Relaxed structures: Pb5S2Te3

In Pb5S2Te3, one Te atom in 9 (site 1 of 2) was replaced by As, Se or Bi. All runs used one cell of 30 atoms, in which the atoms and the lattice relaxed.

Pb5S2Te3 (C2/m), relaxed in PBEsol (our DFT code):
{"group": "C2/m", "cell": {"a": 7.616, "b": 4.403, "c": 18.14, "beta": 97.98}, "sites": [["Pb", "2a", 0, 0, 0], ["Pb", "4i", 0.0952, 0.5, 0.7836], ["Pb", "4i", 0.2024, 0, 0.6085], ["S", "4i", 0.1011, 0, 0.3038], ["Te", "2d", 0, 0.5, 0.5], ["Te", "4i", 0.2023, 0.5, 0.108]]}

Pb5S2Te3 (C2/m), relaxed in PBE0-1/3 (our DFT code):
{"group": "C2/m", "cell": {"a": 7.691, "b": 4.44, "c": 18.315, "beta": 98.03}, "sites": [["Pb", "2a", 0, 0, 0], ["Pb", "4i", 0.0948, 0.5, 0.7845], ["Pb", "4i", 0.2027, 0, 0.6081], ["S", "4i", 0.1013, 0, 0.3036], ["Te", "2d", 0, 0.5, 0.5], ["Te", "4i", 0.2026, 0.5, 0.1075]]}

As substituting for Te (site 1 of 2) in Pb5S2Te3 (C2/m), 1 in 9, relaxed in r2SCAN (our DFT code):
30
Lattice="-6.6166 -3.8201 -0.0043 0.0312 -7.6942 -0.0022 2.2143 1.2784 18.0968" pbc="T T T"
Pb -4.52 -7.591 0.122
Pb -2.058 -3.759 0.129
Pb 0.009 -0.154 0.126
Te -4.381 -10.238 1.948
As 0.016 -2.561 1.941
Te -2.183 -6.405 1.95
Pb -4.545 -5.195 3.771
Pb 0.024 -4.912 3.757
Pb -2.016 -1.379 3.757
S -4.428 -7.654 5.476
S -2.184 -3.832 5.461
S 0.001 -0.043 5.48
Pb -2.182 -6.402 6.998
Pb -4.409 -2.545 6.998
Pb 0.025 -2.556 7.081
Te -2.2 -8.959 9.034
Te 0.015 -5.156 9.036
Te -4.381 -5.1 9.023
Pb -4.378 -7.667 10.997
Pb -2.177 -3.828 11
Pb 0.014 0.006 11.002
S -4.386 -10.226 12.605
S -2.175 -6.416 12.607
S -0.006 -2.574 12.618
Pb -2.166 -8.96 14.23
Pb 0.032 -5.126 14.232
Pb -4.396 -5.109 14.277
Te -4.387 -7.701 16.183
Te 0.011 -7.679 16.185
Te -2.169 -3.823 16.188

As substituting for Te (site 1 of 2) in Pb5S2Te3 (C2/m), 1 in 9, relaxed in PBEsol (our DFT code):
30
Lattice="-6.5212 -3.765 -0.0105 0.0346 -7.59 -0.0053 2.1952 1.2674 17.8849" pbc="T T T"
Pb -4.459 -7.486 0.112
Pb -2.03 -3.709 0.121
Pb 0.005 -0.158 0.123
Te -4.311 -10.095 1.919
Te -2.145 -6.316 1.925
As 0.019 -2.525 1.925
Pb -4.468 -5.116 3.727
Pb 0.024 -4.876 3.726
Pb -2.014 -1.346 3.726
S -4.322 -7.564 5.398
S -2.159 -3.783 5.397
S 0.006 -0.001 5.408
Pb -4.309 -10.095 6.906
Pb -2.144 -6.314 6.911
Pb 0.022 -2.524 6.98
Te -2.144 -8.835 8.918
Te 0.03 -5.069 8.923
Te -4.311 -5.026 8.914
Pb -4.314 -7.556 10.864
Pb -2.145 -3.775 10.874
Pb 0.017 0.002 10.875
S -4.302 -10.089 12.447
S -2.136 -6.311 12.452
S 0.025 -2.522 12.463
Pb -2.125 -8.833 14.046
Pb 0.041 -5.054 14.052
Pb -4.321 -5.032 14.106
Te -4.307 -7.603 15.986
Te 0.015 -7.559 15.991
Te -2.106 -3.752 15.994

As substituting for Te (site 1 of 2) in Pb5S2Te3 (C2/m), 1 in 9, relaxed in rev-vdW-DF2 (CP2K):
30
Lattice="-6.7021 -3.8695 -0.0047 0.0248 -7.7819 -0.0023 2.2435 1.2953 18.3482" pbc="T T T"
Pb -4.589 -7.683 0.121
Pb -2.089 -3.805 0.13
Pb 0.005 -0.161 0.126
Te -4.443 -10.357 1.973
Te -2.213 -6.48 1.976
As 0.014 -2.59 1.973
Pb -4.597 -5.253 3.825
Pb 0.017 -4.999 3.82
Pb -2.07 -1.384 3.82
S -4.462 -7.757 5.544
S -2.223 -3.882 5.538
S 0.004 -0.014 5.549
Pb -4.444 -10.36 7.095
Pb -2.216 -6.479 7.097
Pb 0.017 -2.589 7.177
Te -4.439 -5.161 9.149
Te -2.224 -9.063 9.156
Te 0.016 -5.205 9.158
Pb -4.447 -7.758 11.149
Pb -2.214 -3.877 11.155
Pb 0.011 -0.001 11.154
S -4.44 -10.35 12.778
S -2.206 -6.48 12.78
S 0.006 -2.595 12.789
Pb -2.206 -9.066 14.426
Pb 0.023 -5.189 14.428
Pb -4.456 -5.171 14.481
Te -4.446 -7.801 16.407
Te -0.002 -7.76 16.41
Te -2.183 -3.859 16.412

Se substituting for Te (site 1 of 2) in Pb5S2Te3 (C2/m), 1 in 9, relaxed in r2SCAN (our DFT code):
30
Lattice="-6.6642 -3.8476 0.0042 0.0045 -7.7029 0.0021 2.2128 1.2776 18.1271" pbc="T T T"
Pb -4.507 -7.659 0.061
Pb -2.144 -3.806 0.067
Pb 0.002 -0.078 0.057
Te -2.223 -6.419 1.952
Te -4.446 -2.568 1.952
Se 0 -2.569 1.971
Pb 0.009 -5.046 3.848
Pb -2.141 -1.322 3.848
Pb -4.506 -5.17 3.855
S -4.411 -7.729 5.471
S -0.006 -7.664 5.469
S -2.261 -3.874 5.467
Pb -4.44 -10.26 7.054
Pb -2.213 -6.423 7.052
Pb -0.008 -2.573 7.114
Te -4.455 -5.14 9.063
Te -0.005 -5.134 9.052
Te -2.224 -1.29 9.052
Pb -4.444 -7.686 11.027
Pb -2.219 -3.85 11.026
Pb 0.01 -0.01 11.023
S -2.255 -6.409 12.647
S -4.453 -2.601 12.647
S 0.01 -2.562 12.635
Pb -2.23 -8.987 14.237
Pb -0.005 -5.145 14.235
Pb -4.441 -5.133 14.255
Te -4.454 -7.755 16.225
Te -0.05 -7.688 16.223
Te -2.19 -3.833 16.222

Se substituting for Te (site 1 of 2) in Pb5S2Te3 (C2/m), 1 in 9, relaxed in PBEsol (our DFT code):
30
Lattice="-6.5721 -3.7944 0.0043 0.0055 -7.5983 0.0021 2.182 1.2598 17.894" pbc="T T T"
Pb -4.456 -7.551 0.069
Pb -2.11 -3.752 0.068
Pb -0.001 -0.09 0.065
Te -2.186 -6.329 1.925
Te -4.38 -2.53 1.925
Se 0.006 -2.531 1.944
Pb -4.444 -5.099 3.817
Pb 0.006 -4.989 3.814
Pb -2.124 -1.301 3.814
S -4.343 -7.619 5.396
S 0.002 -7.556 5.394
S -2.223 -3.818 5.394
Pb -4.382 -10.129 6.973
Pb -2.191 -6.335 6.971
Pb -0.009 -2.539 7.001
Te -4.389 -5.068 8.939
Te -0.001 -5.062 8.933
Te -2.19 -1.271 8.933
Pb -4.383 -7.592 10.896
Pb -2.194 -3.8 10.893
Pb 0 -0.006 10.891
S -2.211 -6.323 12.473
S -4.387 -2.555 12.473
S 0.013 -2.526 12.47
Pb -2.199 -8.868 14.041
Pb -0.008 -5.075 14.039
Pb -4.389 -5.068 14.085
Te -4.389 -7.652 16.008
Te -0.049 -7.579 16.006
Te -2.152 -3.776 16.007

Se substituting for Te (site 1 of 2) in Pb5S2Te3 (C2/m), 1 in 9, relaxed in PBE0-1/3 (our DFT code):
30
Lattice="-6.6388 -3.8329 0.0019 -0.0006 -7.6648 0.0009 2.2091 1.2754 18.0683" pbc="T T T"
Pb -4.484 -7.623 0.05
Pb -6.631 -3.904 0.05
Pb -2.13 -3.785 0.07
Te -2.226 -6.395 1.941
Te -4.439 -2.563 1.941
Se -0.017 -2.565 1.96
Pb -4.473 -5.137 3.843
Pb 0.011 -5.014 3.824
Pb -2.124 -1.316 3.824
S -2.274 -3.868 5.445
S -4.41 -7.697 5.455
S -0.02 -7.635 5.454
Pb -4.415 -10.201 7.025
Pb -2.191 -6.387 7.024
Pb 0.012 -2.548 7.1
Te -4.445 -5.121 9.034
Te -0.014 -5.112 9.023
Te -2.221 -1.288 9.023
Pb -4.422 -7.643 10.984
Pb -2.196 -3.823 10.987
Pb 0.021 -0.007 10.983
S -2.258 -6.382 12.609
S -4.444 -2.597 12.609
S -0.003 -2.557 12.591
Pb -2.211 -8.934 14.194
Pb -4.404 -5.097 14.206
Pb 0.008 -5.112 14.193
Te -4.443 -7.723 16.175
Te -0.059 -7.65 16.174
Te -2.186 -3.817 16.17

Se substituting for Te (site 1 of 2) in Pb5S2Te3 (C2/m), 1 in 9, relaxed in rev-vdW-DF2 (CP2K):
30
Lattice="-6.7381 -3.8903 0.0047 0.0053 -7.7897 0.0023 2.2365 1.2913 18.3788" pbc="T T T"
Pb -4.566 -7.743 0.07
Pb -2.165 -3.848 0.069
Pb 0 -0.089 0.065
Te -2.242 -6.489 1.975
Te -4.491 -2.594 1.975
Se 0.005 -2.595 1.993
Pb -4.557 -5.228 3.91
Pb 0.005 -5.114 3.907
Pb -2.177 -1.335 3.907
S -4.456 -7.809 5.542
S 0.002 -7.75 5.54
S -2.279 -3.913 5.539
Pb -4.492 -10.383 7.163
Pb -2.245 -6.495 7.16
Pb -0.009 -2.603 7.204
Te -4.499 -5.195 9.182
Te -0.001 -5.191 9.175
Te -2.246 -1.302 9.175
Pb -4.496 -7.782 11.184
Pb -2.249 -3.896 11.182
Pb 0.001 -0.008 11.18
S -2.268 -6.483 12.815
S -4.499 -2.619 12.815
S 0.012 -2.591 12.809
Pb -2.255 -9.092 14.435
Pb -0.008 -5.203 14.432
Pb -4.498 -5.195 14.47
Te -4.5 -7.842 16.448
Te -0.048 -7.772 16.445
Te -2.21 -3.874 16.446

Bi substituting for Te (site 1 of 2) in Pb5S2Te3 (C2/m), 1 in 9, relaxed in r2SCAN (our DFT code):
30
Lattice="-6.7203 -3.8799 0.0217 -0.0343 -7.7006 0.0108 2.1955 1.2676 18.292" pbc="T T T"
Pb -0.022 -0.029 0.03
Pb -4.539 -7.725 0.052
Pb -2.248 -3.858 0.069
Bi 0.01 -2.554 1.934
Te -4.484 -10.252 1.964
Te -2.217 -6.418 1.953
Pb -4.603 -5.218 3.96
Pb -0.105 -5.166 3.994
Pb -2.309 -1.349 3.994
S -4.432 -7.723 5.549
S -0.001 -7.637 5.538
S -2.175 -3.816 5.579
Pb -2.338 -6.466 7.207
Pb -4.551 -2.632 7.207
Pb -0.099 -2.617 7.215
Te -2.253 -8.979 9.142
Te 0.001 -5.123 9.131
Te -4.474 -5.143 9.171
Pb -4.587 -7.751 11.177
Pb -2.327 -3.904 11.163
Pb -0.068 -0.058 11.155
S -2.266 -6.39 12.727
S -4.45 -2.608 12.727
S 0.033 -2.541 12.692
Pb -4.537 -5.18 14.4
Pb -0.106 -5.174 14.38
Pb -2.317 -1.345 14.38
Te -4.5 -7.752 16.324
Te -0.061 -7.682 16.313
Te -2.259 -3.865 16.282

Bi substituting for Te (site 1 of 2) in Pb5S2Te3 (C2/m), 1 in 9, relaxed in PBEsol (our DFT code):
30
Lattice="-6.5921 -3.8059 0.0059 -0.0133 -7.5889 0.003 2.1853 1.2617 18.0645" pbc="T T T"
Pb -4.411 -7.575 0.01
Pb -6.577 -3.823 0.01
Pb -2.192 -3.793 0.034
Te -2.184 -6.344 1.949
Bi -0.007 -2.531 1.925
Te -4.411 -10.099 1.952
Pb -4.448 -5.095 3.877
Pb -0.029 -5.067 3.926
Pb -2.214 -1.282 3.926
S -4.377 -7.616 5.501
S -0.016 -7.556 5.498
S -2.189 -3.791 5.529
Pb -2.22 -6.323 7.078
Pb -4.398 -2.552 7.078
Pb -0.026 -2.542 7.076
Te -0.006 -5.055 9.032
Te -2.192 -1.268 9.032
Te -4.404 -5.07 9.054
Pb -4.417 -7.594 10.997
Pb -2.204 -3.799 10.991
Pb -0.005 -0.013 10.991
S -2.233 -6.317 12.58
S -4.399 -2.566 12.58
S 0.002 -2.526 12.564
Pb -2.223 -8.863 14.159
Pb -4.395 -5.065 14.171
Pb -0.02 -5.067 14.156
Te -4.412 -7.628 16.122
Te -0.045 -7.581 16.119
Te -2.209 -3.803 16.083

Bi substituting for Te (site 1 of 2) in Pb5S2Te3 (C2/m), 1 in 9, relaxed in rev-vdW-DF2 (CP2K):
30
Lattice="-6.7675 -3.9072 0.0108 -0.0169 -7.7851 0.0054 2.2337 1.2896 18.5596" pbc="T T T"
Pb -4.524 -7.774 0.02
Pb -6.75 -3.919 0.02
Pb -2.246 -3.889 0.047
Te -4.526 -10.358 1.996
Te -2.238 -6.506 1.991
Bi -0.002 -2.593 1.969
Pb -4.585 -5.239 4
Pb -0.051 -5.207 4.049
Pb -2.29 -1.328 4.049
S -4.496 -7.812 5.644
S -0.018 -7.753 5.639
S -2.235 -3.882 5.671
Pb -2.297 -6.5 7.298
Pb -4.533 -2.627 7.298
Pb -0.046 -2.619 7.301
Te -2.272 -9.085 9.278
Te -4.522 -5.202 9.299
Te -0.009 -5.191 9.272
Pb -4.554 -7.798 11.313
Pb -2.28 -3.908 11.302
Pb -0.018 -0.025 11.302
S -2.295 -6.48 12.913
S -4.515 -2.635 12.913
S 0.002 -2.591 12.89
Pb -2.295 -9.098 14.572
Pb -4.515 -5.199 14.578
Pb -0.032 -5.204 14.566
Te -0.047 -7.778 16.548
Te -2.273 -3.904 16.513
Te -4.532 -7.825 16.554
